Relaxed structures: WPt6In

One point defect at a time was put into WPt6In: Pt-on-W antisite; In-on-Pt antisite (next to 4 In and 8 Pt). The perfect cell has 32 atoms. Its lattice was held, and the atoms relaxed.

WPt6In (P4/mmm), relaxed in r2SCAN:
{"group": "P4/mmm", "cell": {"a": 3.965, "c": 8.019}, "sites": [["In", "1b", 0, 0, 0.5], ["Pt", "1c", 0.5, 0.5, 0], ["Pt", "1d", 0.5, 0.5, 0.5], ["Pt", "4i", 0, 0.5, 0.2363], ["W", "1a", 0, 0, 0]]}

WPt6In (P4/mmm), relaxed in PBEsol:
{"group": "P4/mmm", "cell": {"a": 3.947, "c": 7.972}, "sites": [["In", "1b", 0, 0, 0.5], ["Pt", "1c", 0.5, 0.5, 0], ["Pt", "1d", 0.5, 0.5, 0.5], ["Pt", "4i", 0, 0.5, 0.2368], ["W", "1a", 0, 0, 0]]}

A neutral Pt-on-W antisite in WPt6In (P4/mmm), 32-atom cell, relaxed in r2SCAN:
{"group": "I4/mmm", "cell": {"a": 7.931, "c": 16.038}, "sites": [["In", "4d", 0, 0.5, 0.25], ["In", "4e", 0, 0, 0.2474], ["Pt", "2a", 0, 0, 0], ["Pt", "8f", 0.25, 0.25, 0.25], ["Pt", "8h", 0.2457, 0.2457, 0.5], ["Pt", "16n", 0, 0.2491, 0.3817], ["Pt", "16n", 0, 0.2564, 0.1201], ["W", "2b", 0, 0, 0.5], ["W", "4c", 0, 0.5, 0]]}

A neutral Pt-on-W antisite in WPt6In (P4/mmm), 32-atom cell, relaxed in PBEsol:
{"group": "I4/mmm", "cell": {"a": 7.895, "c": 15.944}, "sites": [["In", "4d", 0, 0.5, 0.25], ["In", "4e", 0, 0, 0.2477], ["Pt", "2a", 0, 0, 0], ["Pt", "8f", 0.25, 0.25, 0.25], ["Pt", "8h", 0.246, 0.246, 0.5], ["Pt", "16n", 0, 0.2494, 0.3815], ["Pt", "16n", 0, 0.2557, 0.1202], ["W", "2b", 0, 0, 0.5], ["W", "4c", 0, 0.5, 0]]}

A neutral In-on-Pt antisite (next to 4 In and 8 Pt) in WPt6In (P4/mmm), 32-atom cell, relaxed in r2SCAN:
{"group": "I4/mmm", "cell": {"a": 7.931, "c": 16.038}, "sites": [["In", "2b", 0, 0, 0.5], ["In", "8h", 0.2394, 0.2394, 0], ["Pt", "2a", 0, 0, 0], ["Pt", "4c", 0, 0.5, 0], ["Pt", "4d", 0, 0.5, 0.25], ["Pt", "4e", 0, 0, 0.2522], ["Pt", "16n", 0, 0.2498, 0.1341], ["Pt", "16n", 0, 0.2519, 0.3712], ["W", "8f", 0.25, 0.25, 0.25]]}

A neutral In-on-Pt antisite (next to 4 In and 8 Pt) in WPt6In (P4/mmm), 32-atom cell, relaxed in PBEsol:
{"group": "I4/mmm", "cell": {"a": 7.895, "c": 15.944}, "sites": [["In", "2b", 0, 0, 0.5], ["In", "8h", 0.2401, 0.2401, 0], ["Pt", "2a", 0, 0, 0], ["Pt", "4c", 0, 0.5, 0], ["Pt", "4d", 0, 0.5, 0.25], ["Pt", "4e", 0, 0, 0.2518], ["Pt", "16n", 0, 0.2498, 0.1336], ["Pt", "16n", 0, 0.252, 0.371], ["W", "8f", 0.25, 0.25, 0.25]]}
